Computed properties of SrLaSn8 (Amm2)

This crystal was built from SrSn4 (Cmcm) by replacing 50% of the Sr by La in an ordered pattern.

How was it computed?
We optimised the atoms and lattice with plane-wave PBEsol in VASP, keeping the symmetry. For comparison we relaxed it with the machine-learned potential MACE-MPA-0.

Computing times, on virtual CPUs of a shared server
Method | k-points | One run
PBEsol (VASP) | 7×5×7 | 3.1 min on 6 CPUs
r2SCAN (VASP) | 7×5×7 | 6.7 min on 12 CPUs
MACE-MPA-0 | n/a | under 1 s on 1 CPU
One run is the wall time to compute the 10-atom cell from scratch, at fixed geometry with those k-points, plus any analysis of its bands, orbitals and charges, which differs between methods.

The density of states is a broadened average over interpolated bands, and can be 20% or more from the value at the Fermi level itself.

Where are the atoms?
data_SrLaSn8
_symmetry_space_group_name_H-M 'Amm2'
_symmetry_Int_Tables_number 38
_cell_length_a 6.868
_cell_length_b 4.648
_cell_length_c 17.161
_cell_angle_alpha 90
_cell_angle_beta 90
_cell_angle_gamma 90
loop_
_atom_site_label
_atom_site_fract_x
_atom_site_fract_y
_atom_site_fract_z
La1 0.5 0 0.6081
Sr1 0 0 0.3905
Sn1 0.2892 0 0.8033
Sn2 0.2139 0 0.195
Sn3 0.5 0 0.4085
Sn4 0 0 0.5929
Sn5 0.2491 0 0.0017

What does the calculation predict?
Formation energy (eV/atom): PBEsol gives −0.451, MACE-MPA-0 gives −0.391
Volume per atom (Å³): PBEsol gives 27.39, MACE-MPA-0 gives 28.63
Bulk modulus (GPa): MACE-MPA-0 gives 43
Density of states within 0.4 eV of E_F (states/eV per atom): PBEsol gives 0.50

It has no band gap in PBEsol, and the states at the Fermi level are mainly Sn p.

What is known of its stability?
At 0 K, MACE-MPA-0 finds no imaginary vibration in a supercell of 40 atoms.